Relaxed structures: ScInW2O8

In ScInW2O8, every Sc atom was replaced by Y or Lu. Each began in the structure of ScInW2O8, and the atoms and the lattice relaxed within its symmetry.

LuInW2O8 (P-3m1), relaxed in HSE06 (VASP):
{"group": "P-3m1", "cell": {"a": 5.987, "c": 7.64}, "sites": [["In", "1b", 0, 0, 0.5], ["Lu", "1a", 0, 0, 0], ["O", "2d", "1/3", "2/3", 0.4772], ["O", "6i", 0.1696, 0.3392, 0.1751], ["W", "2d", "1/3", "2/3", 0.25]]}

LuInW2O8 (P-3m1), relaxed in PBEsol (VASP):
{"group": "P-3m1", "cell": {"a": 5.953, "c": 7.325}, "sites": [["In", "1b", 0, 0, 0.5], ["Lu", "1a", 0, 0, 0], ["O", "2d", "1/3", "2/3", 0.5008], ["O", "6i", 0.1678, 0.3356, 0.1827], ["W", "2d", "1/3", "2/3", 0.2617]]}

LuInW2O8 (P-3m1), relaxed in r2SCAN (VASP):
{"group": "P-3m1", "cell": {"a": 5.965, "c": 7.391}, "sites": [["In", "1b", 0, 0, 0.5], ["Lu", "1a", 0, 0, 0], ["O", "2d", "1/3", "2/3", 0.4969], ["O", "6i", 0.1684, 0.3368, 0.1816], ["W", "2d", "1/3", "2/3", 0.2603]]}

LuInW2O8 (P-3m1), held on the lattice of ScInW2O8, relaxed in HSE06 (VASP):
{"group": "P-3m1", "cell": {"a": 5.856, "c": 7.544}, "sites": [["In", "1b", 0, 0, 0.5], ["Lu", "1a", 0, 0, 0], ["O", "2d", "1/3", "2/3", 0.4927], ["O", "6i", 0.1675, 0.3351, 0.1831], ["W", "2d", "1/3", "2/3", 0.2621]]}

LuInW2O8 (P-3m1), held on the lattice of ScInW2O8, relaxed in PBEsol (VASP):
{"group": "P-3m1", "cell": {"a": 5.838, "c": 7.239}, "sites": [["In", "1b", 0, 0, 0.5], ["Lu", "1a", 0, 0, 0], ["O", "2d", "1/3", "2/3", 0.515], ["O", "6i", 0.1661, 0.3323, 0.1893], ["W", "2d", "1/3", "2/3", 0.2726]]}

LuInW2O8 (P-3m1), held on the lattice of ScInW2O8, relaxed in r2SCAN (VASP):
{"group": "P-3m1", "cell": {"a": 5.853, "c": 7.294}, "sites": [["In", "1b", 0, 0, 0.5], ["Lu", "1a", 0, 0, 0], ["O", "2d", "1/3", "2/3", 0.5112], ["O", "6i", 0.1668, 0.3335, 0.1881], ["W", "2d", "1/3", "2/3", 0.2709]]}
